Computed properties of NiAgPt5 (R3m)

NiAgPt5 was built from NiAgCu5 (R3m; itself made from Cu by substitution) by replacing Cu by Pt.

r2SCAN: meta-GGA DFT (our DFT code), gave the structure
PBEsol: plane-wave DFT (our DFT code), relaxed for itself
PET-OMat-S: machine-learned potential, relaxed for itself
SOGGA: plane-wave DFT (VASP), at the r2SCAN geometry

Computing times, on virtual CPUs of a shared AMD EPYC server
Method | k-points | One run
r2SCAN (our DFT code) | 16×16×16 | 3.7 min on 16 CPUs
r2SCAN (VASP) | 16×16×16 | not given
PBEsol (our DFT code) | 16×16×16 | 2.6 min on 8 CPUs
SOGGA (VASP) | 16×16×16 | not given
r2SCAN+rVV10 (our DFT code) | 16×16×16 | 3.8 min on 4 CPUs
PET-OMat-S | n/a | under 1 s on 1 CPU
One run is the wall time to compute the 7-atom cell from scratch, at fixed geometry with those k-points, plus any analysis of its bands, orbitals and charges, which differs between methods.

r2SCAN tends to overstate a metal's moments. SOGGA is a GGA for solids, which keeps the gradient expansion to second order. The density of states is a broadened average over interpolated bands, and can be 20% or more from the value at the Fermi level itself. Bulk NiAgPt5 was computed with parallel spins. At its relaxed geometry under PBEsol, one antiparallel start ends within 15 meV per magnetic atom, so the true order is left open. That test may not hold for r2SCAN, which finds much larger moments.

The crystal is trigonal (R3m). Its primitive cell in POSCAR format:
NiAgPt5
1.0
-1.3794 -2.3892 0
1.3794 -2.3892 0
-1.3794 0.7964 15.9161
Ni Pt Ag
1 5 1
Direct
0.0019 0.9963 0.9944
0.5726 0.8548 0.2822
0.857 0.2861 0.4291
0.1418 0.7163 0.5745
0.4266 0.1468 0.7201
0.7106 0.5788 0.8683
0.2895 0.421 0.1314

Property | Method and value
Formation energy (eV/atom) | r2SCAN gives 0.013, PBEsol gives 0.034, PET-OMat-S gives 0.024
Spin moment per atom (μB) | r2SCAN gives 0.20, PBEsol gives 0.17, SOGGA gives 0.17
Volume per atom (Å³) | r2SCAN gives 14.99, PBEsol gives 14.66, PET-OMat-S gives 15.25
Bulk modulus (GPa) | PET-OMat-S gives 203
Density of states at E_F (states/eV per atom) | r2SCAN gives 1.07, PBEsol gives 1.48, SOGGA gives 1.51

It has no band gap in r2SCAN, and the states at the Fermi level are mainly Pt d.

At 0 K, PET-OMat-S finds no imaginary vibration in a supercell of 28 atoms.